Relaxed structures: Sr2MnAsO6

In Sr2MnAsO6, one O atom in 24 (site 1 of 2) was replaced by H, N or Br. All runs used one cell of 40 atoms, in which the atoms and the lattice relaxed.

Sr2MnAsO6 (I4/m), spin-polarized, relaxed in PBEsol:
{"group": "I4/m", "cell": {"a": 5.387, "c": 7.733}, "sites": [["As", "2b", 0, 0, 0.5], ["Mn", "2a", 0, 0, 0], ["O", "4e", 0, 0, 0.2613], ["O", "8h", 0.2391, 0.2509, 0.5], ["Sr", "4d", 0, 0.5, 0.25]]}

H substituting for O (site 1 of 2) in Sr2MnAsO6 (I4/m), 1 in 24, spin-polarized, relaxed in PBEsol:
40
Lattice="5.4065 -5.4065 0 5.4062 5.4062 0 -5.4063 0.0001 7.7618" pbc="T T T"
As 2.706 -2.705 0.007
As 2.706 2.701 0.006
O 6.712 -3.993 0.057
O 1.418 -1.306 0.058
O 9.4 1.301 0.058
O 4.106 3.989 0.057
O 2.706 -2.705 1.836
O 2.706 2.701 1.835
Sr 5.41 -2.643 1.936
Sr 2.768 -0.003 1.936
Sr 8.05 -0.001 1.936
Sr 5.408 2.639 1.936
O 5.409 -0.002 2.044
H 0.003 -0.002 2.143
O 1.265 -1.364 3.792
O -1.359 -1.265 3.792
O 1.365 1.26 3.792
O -1.259 1.359 3.792
Mn 2.706 -2.705 3.86
O 6.682 -1.37 3.883
O 4.042 -1.275 3.883
As 0.003 -0.002 3.875
As 5.409 -0.002 3.887
O 6.776 1.27 3.883
O 4.136 1.365 3.883
Mn 2.706 2.701 3.86
O 0.003 -0.002 5.675
O 5.409 -0.002 5.706
Sr 0.008 -2.709 5.812
Sr -2.704 -0.007 5.811
Sr 2.709 0.002 5.811
Sr -0.002 2.704 5.812
O 2.706 -2.705 5.926
O 2.706 2.701 5.928
O 1.442 -1.339 7.749
Mn 0.003 -0.002 7.739
Mn 5.409 -0.002 7.727
O -1.436 1.335 7.749
O -1.334 -1.441 7.75
O 1.339 1.437 7.75

N substituting for O (site 1 of 2) in Sr2MnAsO6 (I4/m), 1 in 24, spin-polarized, relaxed in PBEsol:
{"group": "I4mm", "cell": {"a": 7.639, "c": 15.267}, "sites": [["As", "2a", 0, 0, 0.2465], ["As", "2a", 0, 0, 0.7514], ["As", "4b", 0, 0.5, 0.0005], ["Mn", "2a", 0, 0, 0.0077], ["Mn", "2a", 0, 0, 0.4994], ["Mn", "4b", 0, 0.5, 0.2511], ["N", "2a", 0, 0, 0.126], ["O", "2a", 0, 0, 0.3724], ["O", "2a", 0, 0, 0.6273], ["O", "2a", 0, 0, 0.8707], ["O", "4b", 0, 0.5, 0.1214], ["O", "4b", 0, 0.5, 0.3783], ["O", "8d", 0, 0.2441, 0.749], ["O", "8d", 0, 0.2467, 0.2517], ["O", "8d", 0, 0.2562, 0.5], ["O", "8d", 0, 0.2563, 0.9977], ["Sr", "8c", 0.2492, 0.2492, 0.8753], ["Sr", "8c", 0.2497, 0.2497, 0.6254]]}

N substituting for O (site 1 of 2) in Sr2MnAsO6 (I4/m), 1 in 24, spin-polarized, relaxed in r2SCAN:
{"group": "I4mm", "cell": {"a": 7.665, "c": 15.323}, "sites": [["As", "2a", 0, 0, 0.2468], ["As", "2a", 0, 0, 0.7513], ["As", "4b", 0, 0.5, 0.0005], ["Mn", "2a", 0, 0, 0.0084], ["Mn", "2a", 0, 0, 0.4994], ["Mn", "4b", 0, 0.5, 0.251], ["N", "2a", 0, 0, 0.1262], ["O", "2a", 0, 0, 0.3719], ["O", "2a", 0, 0, 0.6277], ["O", "2a", 0, 0, 0.8696], ["O", "4b", 0, 0.5, 0.1201], ["O", "4b", 0, 0.5, 0.3797], ["O", "8d", 0, 0.2418, 0.7489], ["O", "8d", 0, 0.2441, 0.2516], ["O", "8d", 0, 0.2558, 0.9979], ["O", "8d", 0, 0.26, 0.5], ["Sr", "8c", 0.2489, 0.2489, 0.8754], ["Sr", "8c", 0.2495, 0.2495, 0.6253]]}

Br substituting for O (site 1 of 2) in Sr2MnAsO6 (I4/m), 1 in 24, spin-polarized, relaxed in PBEsol:
40
Lattice="5.3628 -5.3628 0 5.3626 5.3626 -0.0002 -5.3629 0 8.322" pbc="T T T"
O 4.174 -1.514 0.009
O 6.876 -1.185 0.008
O 3.844 1.189 0.01
O 6.547 1.518 0.009
O 2.679 -2.679 1.803
O 2.679 2.684 1.803
Sr 5.37 -2.499 2.049
Sr 2.86 -0.008 2.05
Sr 7.861 0.012 2.048
Sr 5.35 2.502 2.049
Br -0.002 0.001 2.06
O 5.361 0.001 2.287
O 6.518 -1.476 4.135
O 3.883 -1.156 4.135
O 6.838 1.16 4.134
O 4.202 1.479 4.133
As 5.36 0.002 4.164
Mn 2.679 -2.679 4.276
O 1.135 -1.483 4.314
O -1.488 -1.135 4.313
O 1.483 1.14 4.312
O -1.14 1.488 4.311
Mn 2.679 2.683 4.277
As -0.003 0.002 4.49
O 5.36 0.003 6.011
O -0.003 0.003 6.237
Sr -0.038 -2.691 6.264
Sr -2.696 0.038 6.264
Sr 2.69 -0.034 6.264
Sr 0.033 2.695 6.264
O 2.679 -2.68 6.422
O 2.679 2.682 6.422
Mn 5.36 0.002 8.004
O 1.187 -3.821 8.191
O -3.826 -1.188 8.19
O 3.82 1.192 8.192
O -1.193 3.825 8.19
As 2.679 -2.68 8.284
Mn -0.003 0.002 8.279
As 2.679 2.683 8.284

Br substituting for O (site 1 of 2) in Sr2MnAsO6 (I4/m), 1 in 24, spin-polarized, relaxed in r2SCAN:
40
Lattice="5.3883 -5.388 -0.0001 5.389 5.3888 -0.0001 -5.3889 -0.0004 8.3463" pbc="T T T"
O 4.163 -1.498 0.008
O 6.886 -1.22 0.008
O 3.886 1.225 0.01
O 6.61 1.503 0.009
O 2.692 -2.691 1.792
O 2.692 2.697 1.794
Sr 5.4 -2.509 2.039
Sr 2.876 -0.013 2.037
Sr 7.896 0.018 2.037
Sr 5.371 2.512 2.037
Br -0.003 0.001 2.09
O 5.386 0.002 2.306
O 6.574 -1.433 4.139
O 3.949 -1.186 4.139
O 6.823 1.191 4.138
O 4.199 1.439 4.139
As 5.386 0.003 4.169
Mn 2.692 -2.692 4.279
O 1.158 -1.43 4.349
O -1.433 -1.157 4.349
O 1.428 1.162 4.346
O -1.163 1.436 4.346
Mn 2.692 2.696 4.277
As -0.002 0.002 4.525
O 5.387 0.003 6
Sr -0.033 -2.705 6.282
Sr -2.71 0.032 6.282
O -0.003 0.004 6.254
Sr 2.705 -0.028 6.282
Sr 0.028 2.709 6.282
O 2.692 -2.693 6.458
O 2.692 2.696 6.457
Mn 5.386 0.002 8.025
O 1.244 -3.852 8.223
O -3.858 -1.244 8.221
O 3.852 1.248 8.221
O -1.249 3.856 8.221
As 2.692 -2.692 8.303
Mn -0.003 0.002 8.298
As 2.692 2.697 8.302
